Relaxed structures: RuIr3Co3

One point defect at a time was put into RuIr3Co3: Co vacancy; Ru vacancy; Ir vacancy. The perfect cell has 28 atoms. Its lattice was held, and the atoms relaxed.

A neutral Co vacancy in RuIr3Co3 (P63/m), 28-atom cell, spin-polarized, relaxed in PBEsol:
27
Lattice="6.9206 0 0 -3.4603 5.9934 0 0 0 8.3743" pbc="T T T"
Ir 1.022 1.227 1.047
Co -0.976 2.884 1.023
Co 1.464 3.706 1.05
Ir 5.35 0.283 1.059
Ru 3.476 2.021 1.073
Ir 4.015 4.462 1.083
Co -0.488 5.39 1.052
Co 3.941 0.597 3.14
Ir -0.576 1.535 3.14
Co 1.998 2.285 3.14
Ru -0.043 4.006 3.14
Ir 2.417 4.746 3.14
Ir -1.911 5.73 3.14
Ir 5.35 0.283 5.222
Ir 1.022 1.227 5.234
Ru 3.476 2.021 5.208
Co 1.464 3.706 5.231
Ir 4.015 4.462 5.198
Co -0.488 5.39 5.229
Co -0.976 2.884 5.258
Co 3.935 0.607 7.328
Ir -0.545 1.489 7.328
Co 2.04 2.273 7.328
Co 4.451 3.119 7.328
Ru 0.016 3.996 7.328
Ir 2.455 4.766 7.328
Ir -1.895 5.696 7.328

A neutral Co vacancy in RuIr3Co3 (P63/m), 28-atom cell, spin-polarized, relaxed in r2SCAN (doubtful):
27
Lattice="6.9928 0 0 -3.4964 6.0559 0 0 0 8.4781" pbc="T T T"
Ir 5.431 0.302 1.071
Ir 1.046 1.214 1.067
Ru 3.521 2.041 1.093
Co -0.988 2.923 1.055
Co 1.458 3.757 1.059
Ir 4.03 4.517 1.087
Co -0.488 5.449 1.058
Co 3.983 0.612 3.179
Ir -0.547 1.548 3.179
Co 2.06 2.288 3.179
Ru -0.042 4.031 3.179
Ir 2.432 4.812 3.179
Ir -1.929 5.747 3.179
Ir 5.431 0.302 5.288
Ir 1.046 1.214 5.292
Ru 3.521 2.041 5.265
Co -0.988 2.923 5.304
Co 1.458 3.757 5.3
Ir 4.03 4.517 5.272
Co -0.488 5.449 5.3
Co 3.961 0.638 7.418
Ir -0.52 1.509 7.418
Co 2.058 2.289 7.418
Co 4.469 3.143 7.418
Ru 0.003 4.035 7.418
Ir 2.458 4.838 7.418
Ir -1.938 5.739 7.418

A neutral Ru vacancy in RuIr3Co3 (P63/m), 28-atom cell, spin-polarized, relaxed in PBEsol:
{"group": "P-6", "cell": {"a": 6.921, "c": 8.374}, "sites": [["Co", "3j", 0.1493, 0.7224, 0], ["Co", "3k", 0.1479, 0.7146, 0.5], ["Co", "6l", 0.0464, 0.2315, 0.2503], ["Ir", "3j", 0.4114, 0.1302, 0], ["Ir", "3k", 0.4167, 0.129, 0.5], ["Ir", "6l", 0.4603, 0.3778, 0.2485], ["Ru", "1b", 0, 0, 0.5], ["Ru", "2h", "1/3", "2/3", 0.2475]]}

A neutral Ru vacancy in RuIr3Co3 (P63/m), 28-atom cell, spin-polarized, relaxed in r2SCAN (doubtful):
{"group": "P-6", "cell": {"a": 6.993, "c": 8.478}, "sites": [["Co", "3j", 0.148, 0.7265, 0], ["Co", "3k", 0.1514, 0.7155, 0.5], ["Co", "6l", 0.0435, 0.2235, 0.246], ["Ir", "3j", 0.4123, 0.1325, 0], ["Ir", "3k", 0.4154, 0.1311, 0.5], ["Ir", "6l", 0.4672, 0.384, 0.2494], ["Ru", "1b", 0, 0, 0.5], ["Ru", "2h", "1/3", "2/3", 0.2476]]}

A neutral Ir vacancy in RuIr3Co3 (P63/m), 28-atom cell, spin-polarized, relaxed in PBEsol:
27
Lattice="6.9206 0 0 -3.4603 5.9934 0 0 0 8.3743" pbc="T T T"
Ir 5.35 0.268 1.049
Ir 1.036 1.179 1.085
Ru 3.442 1.989 1.064
Co -0.973 2.89 1.062
Co 1.454 3.709 1.056
Ir 4.042 4.522 1.084
Co -0.507 5.408 1.069
Co 3.902 0.595 3.14
Ir -0.543 1.471 3.14
Co 1.957 2.311 3.14
Co 4.45 3.1 3.14
Ru -0.028 4.029 3.14
Ir 2.471 4.782 3.14
Ir 5.35 0.268 5.231
Ir 1.036 1.179 5.195
Ru 3.442 1.989 5.217
Co -0.973 2.89 5.218
Co 1.454 3.709 5.224
Ir 4.042 4.522 5.197
Co -0.507 5.408 5.211
Co 3.94 0.601 7.328
Ir -0.525 1.494 7.328
Co 2.001 2.279 7.328
Co 4.442 3.114 7.328
Ru 0.003 3.999 7.328
Ir 2.461 4.762 7.328
Ir -1.885 5.719 7.328

A neutral Ir vacancy in RuIr3Co3 (P63/m), 28-atom cell, spin-polarized, relaxed in r2SCAN (doubtful):
27
Lattice="6.9928 0 0 -3.4964 6.0559 0 0 0 8.4781" pbc="T T T"
Ir 5.425 0.288 1.069
Ir 1.05 1.178 1.105
Ru 3.477 2.006 1.055
Co -0.982 2.923 1.062
Co 1.457 3.753 1.053
Ir 4.066 4.561 1.098
Co -0.512 5.46 1.113
Co 3.925 0.59 3.179
Ir -0.53 1.507 3.179
Co 2.019 2.291 3.179
Co 4.465 3.149 3.179
Ru 0.012 4.052 3.179
Ir 2.485 4.857 3.179
Co -0.512 5.46 5.245
Ir 5.425 0.288 5.289
Ir 1.05 1.178 5.254
Ru 3.477 2.006 5.304
Co -0.982 2.923 5.296
Co 1.457 3.753 5.306
Ir 4.066 4.561 5.26
Co 3.983 0.605 7.418
Ir -0.504 1.497 7.418
Co 2.024 2.301 7.418
Co 4.471 3.146 7.418
Ru 0.001 4.054 7.418
Ir 2.485 4.852 7.418
Ir -1.937 5.763 7.418
